Ca2PdVO5 (P-1)

The starting structure is that of Ca2MnAlO5 (Ima2), with Mn replaced by V, and Al replaced by Pd.

VASP relaxed the atoms and the lattice in PBE+U, with PBE PAW potentials (O, Ca_pv, V_pv, Pd), a 520 eV cutoff, Gaussian smearing of 0.05 eV, U = 3.25 eV on V d and 4×4×4 k-points along the computed cell's own vectors. r2SCAN was run once at that geometry, with no U, from the same starting spins. The spins are collinear and spin–orbit coupling is left out, so no moment has an orbital part. An atom's moment is the part within a sphere round it, so the atoms' moments needn't add up to the cell's. In a test, such moments on V to Ni lay typically 0.2 to 0.4 μB from measured ordered moments. In a test, a search of spin orders like the one below ended with antiparallel spins for three in four known antiferromagnets, and with parallel ones for seven in eight ferromagnets.

Computing times, on virtual CPUs of a shared Intel Xeon server
Method | k-points | Work | Runs | Total CPU time
PBE+U (VASP) | 4×4×4 | 1 cell of 18 atoms, relaxed | 23 | 8.7 h
r2SCAN (VASP) | 4×4×4 | 1 cell of 18 atoms, fixed geometry | 1 | 83 min
A total includes any relaxation, mostly from another method's geometry, and further runs for band edges, spin states, other properties or references, whose cells and meshes can differ.

The atoms moved far, or the cell changed much in shape, as it relaxed. So its bonds may not be those of the starting structure. In a metal, r2SCAN tends to overstate moments. The PBE+U formation energy is against the pure elements, each relaxed by the same method but with no U on V. It includes the fitted corrections of Wang et al. (2021) that the Materials Project uses: −0.687 eV for each O and −1.700 eV for each V. In a test on known compounds, such values lay typically 0.05 eV per atom from measured enthalpies, and over 0.18 in one case of ten. It doesn't show whether the crystal is stable against other compounds.

The crystal is triclinic, P-1 (No. 2), with a = 5.304 Å, b = 5.476 Å, c = 8.372 Å, α = 106.4°, β = 108.4°, γ = 90.1°. These and the sites are of the conventional cell, and the computed one has 18 atoms.

Element | Site | Position | Spin moment in PBE+U (μB) | Spin moment in r2SCAN (μB)
O | 1b | 0, 0, 1/2 | 0.00 | 0.00
O | 1g | 0, 1/2, 1/2 | 0.00 | 0.01
O | 2i | 0.2251, 0.0800, 0.2360 | −0.01 | −0.01
O | 2i | 0.5205, 0.5817, 0.2357 | −0.04 | −0.04
O | 2i | 0.8237, 0.3029, 0.0598 | 0.00 | 0.00
O | 2i | 0.2483, 0.1866, 0.9408 | 0.00 | −0.01
Ca | 2i | 0.0897, 0.6655, 0.2670 | 0.00 | 0.00
Ca | 2i | 0.6815, 0.1639, 0.2674 | 0.00 | 0.00
V | 1a | 0, 0, 0 | 0.10 | 0.27
V | 1e | 1/2, 1/2, 0 | 1.01 | 0.85
Pd | 2i | 0.3238, 0.2521, 0.4991 | 0.00 | 0.04

Net spin moment of the 18-atom cell: PBE+U gives 1.09 μB, r2SCAN gives 1.12 μB
Formation energy: PBE+U gives −2.444 eV/atom
Volume: PBE+U gives 12.24 Å³ per atom

In PBE+U the state given has parallel spins, and no gap or one of under 0.1 eV. Its spins started with sizes of 3 μB on V. The crystal was first relaxed from a start with parallel spins, and one other pattern of signs was then tried at that geometry. The first state was taken further. The other had antiparallel spins that cancel, and lay 44 meV per atom of V above it. An order that wasn't tried may lie lower. While the symmetry was kept, the lowest of these states had partly filled d levels and no gap. So it was relaxed again with no symmetry, which lets the d orbitals fill otherwise. That lowered it by 16 meV per atom, and gave the structure and values here. The orders weren't compared again. Any distortions of under 0.02 Å were then averaged out. The crystal started in the space group Ima2 and ended in P-1. That change may belong to this one state at 0 K, and need not be seen in a sample.